Relaxed structures: Ti6InBi

In Ti6InBi, every Ti atom was replaced by Zr, Hf or Ta. Each began in the structure of Ti6InBi, and the atoms and the lattice relaxed within its symmetry.

Ti6InBi (Pm-3), relaxed in PBEsol (VASP):
{"group": "Pm-3", "cell": {"a": 5.21}, "sites": [["Bi", "1b", 0.5, 0.5, 0.5], ["In", "1a", 0, 0, 0], ["Ti", "6f", 0, 0.5, 0.2462]]}

Zr6InBi (Pm-3), relaxed in PBEsol (VASP):
{"group": "Pm-3", "cell": {"a": 5.605}, "sites": [["Bi", "1b", 0.5, 0.5, 0.5], ["In", "1a", 0, 0, 0], ["Zr", "6f", 0, 0.5, 0.2461]]}

Hf6InBi (Pm-3), relaxed in PBEsol (VASP):
{"group": "Pm-3", "cell": {"a": 5.55}, "sites": [["Bi", "1b", 0.5, 0.5, 0.5], ["Hf", "6f", 0, 0.5, 0.2472], ["In", "1a", 0, 0, 0]]}

Ta6InBi (Pm-3), relaxed in PBEsol (VASP):
{"group": "Pm-3", "cell": {"a": 5.294}, "sites": [["Bi", "1b", 0.5, 0.5, 0.5], ["In", "1a", 0, 0, 0], ["Ta", "6f", 0, 0.5, 0.2493]]}

Hf6InBi (Pm-3), held on the lattice of Ti6InBi, relaxed in r2SCAN (VASP):
{"group": "Pm-3", "cell": {"a": 5.267}, "sites": [["Bi", "1b", 0.5, 0.5, 0.5], ["Hf", "6f", 0, 0.5, 0.2464], ["In", "1a", 0, 0, 0]]}

Hf6InBi (Pm-3), held on the lattice of Ti6InBi, relaxed in PBEsol (VASP):
{"group": "Pm-3", "cell": {"a": 5.21}, "sites": [["Bi", "1b", 0.5, 0.5, 0.5], ["Hf", "6f", 0, 0.5, 0.2465], ["In", "1a", 0, 0, 0]]}
